Relaxed structures: CdZn2In2O6

One point defect at a time was put into CdZn2In2O6: In-on-Cd antisite; Zn-on-In antisite (5-fold site). The perfect cell has 44 atoms. Its lattice was held, and the atoms relaxed.

A neutral In-on-Cd antisite in CdZn2In2O6 (R3m), 44-atom cell, relaxed in PBE:
{"group": "R3m", "cell": {"a": 6.985, "c": 43.67}, "sites": [["Cd", "9b", 0.0017, 0.5008, 0.8705], ["In", "3a", 0, 0, 0.0019], ["In", "3a", 0, 0, 0.1339], ["In", "3a", 0, 0, 0.8682], ["In", "9b", 0.0005, 0.5003, 0.0015], ["In", "9b", 0.167, 0.3341, 0.4657], ["O", "3a", 0, 0, 0.0833], ["O", "3a", 0, 0, 0.184], ["O", "3a", 0, 0, 0.3118], ["O", "3a", 0, 0, 0.6911], ["O", "3a", 0, 0, 0.804], ["O", "3a", 0, 0, 0.9173], ["O", "9b", 0.0002, 0.5001, 0.6918], ["O", "9b", 0.0002, 0.5001, 0.9211], ["O", "9b", 0.1676, 0.3353, 0.1346], ["O", "9b", 0.1678, 0.3357, 0.6446], ["O", "9b", 0.168, 0.3359, 0.4158], ["O", "9b", 0.1713, 0.3427, 0.5182], ["Zn", "3a", 0, 0, 0.2668], ["Zn", "3a", 0, 0, 0.736], ["Zn", "9b", 0.0021, 0.5011, 0.7369], ["Zn", "9b", 0.0035, 0.5017, 0.2664]]}

A neutral Zn-on-In antisite (5-fold site) in CdZn2In2O6 (R3m), 44-atom cell, spin-polarized, relaxed in PBE:
{"group": "R3m", "cell": {"a": 6.985, "c": 43.67}, "sites": [["Cd", "3a", 0, 0, 0.3685], ["Cd", "9b", 0.168, 0.3359, 0.7039], ["In", "3a", 0, 0, 0.5034], ["In", "9b", 0.0057, 0.5028, 0.6329], ["In", "9b", 0.1671, 0.3342, 0.8362], ["O", "3a", 0, 0, 0.1924], ["O", "3a", 0, 0, 0.2981], ["O", "3a", 0, 0, 0.42], ["O", "3a", 0, 0, 0.5764], ["O", "3a", 0, 0, 0.686], ["O", "3a", 0, 0, 0.8124], ["O", "9b", 0.0002, 0.5001, 0.5818], ["O", "9b", 0.0043, 0.5021, 0.6829], ["O", "9b", 0.0217, 0.5109, 0.2952], ["O", "9b", 0.1669, 0.3338, 0.7548], ["O", "9b", 0.1673, 0.3345, 0.1457], ["O", "9b", 0.1676, 0.3352, 0.5258], ["Zn", "3a", 0, 0, 0.2383], ["Zn", "3a", 0, 0, 0.6404], ["Zn", "3a", 0, 0, 0.7673], ["Zn", "9b", 0.0008, 0.5004, 0.2388], ["Zn", "9b", 0.1676, 0.3351, 0.1007]]}
